Cubic AuInCr4Te8 from first principles

This crystal was built from AuInCr4S8 (F-43m; itself made from CdCr2S4 by substitution) by replacing S by Te.

We optimised the atoms and lattice with plane-wave PBEsol, keeping the symmetry. We then ran r2SCAN on the result. For comparison we relaxed it with the machine-learned potential MACE-MPA-0.

Computing times, on virtual CPUs of a shared Intel Xeon (Granite Rapids) server
Method | k-points | One run
PBEsol | 6×6×6 | 3.3 min on 4 CPUs
r2SCAN | 6×6×6 | 2.7 min on 4 CPUs
HSEsol | 3×3×3 | 2.7 min on 8 CPUs
MACE-MPA-0 | n/a | under 1 s on 1 CPU
One run is the wall time to compute the 14-atom cell from scratch, at fixed geometry with those k-points, plus any analysis of its bands, orbitals and charges, which differs between methods.

The density of states is a broadened average over interpolated bands, and can be 20% or more from the value at the Fermi level itself. Bulk AuInCr4Te8 was computed with parallel spins. At its relaxed geometry under PBEsol, the lower of two antiparallel starts ends within 15 meV per magnetic atom, so the true order is left open.

data_AuInCr4Te8
_symmetry_space_group_name_H-M 'F-43m'
_symmetry_Int_Tables_number 216
_cell_length_a 11.41
_cell_length_b 11.41
_cell_length_c 11.41
_cell_angle_alpha 90
_cell_angle_beta 90
_cell_angle_gamma 90
loop_
_atom_site_label
_atom_site_fract_x
_atom_site_fract_y
_atom_site_fract_z
Te1 0.1408 0.1408 0.3592
Te2 0.1129 0.1129 0.8871
Cr1 0.1219 0.1219 0.1219
In1 0 0 0.5
Au1 0.25 0.25 0.75

Formation energy (eV/atom): PBEsol gives −0.143, MACE-MPA-0 gives −0.248
Spin moment per atom (μB): PBEsol gives 0.84, r2SCAN gives 0.85
Volume per atom (Å³): PBEsol gives 26.53, MACE-MPA-0 gives 28.31
Bulk modulus (GPa): MACE-MPA-0 gives 53
Density of states within 0.4 eV of E_F (states/eV per atom): PBEsol gives 0.27, r2SCAN gives 0.16

It has no band gap in PBEsol, and the states at the Fermi level are mainly Te p and Cr d.

At 0 K, MACE-MPA-0 finds no imaginary vibration at the zone centre.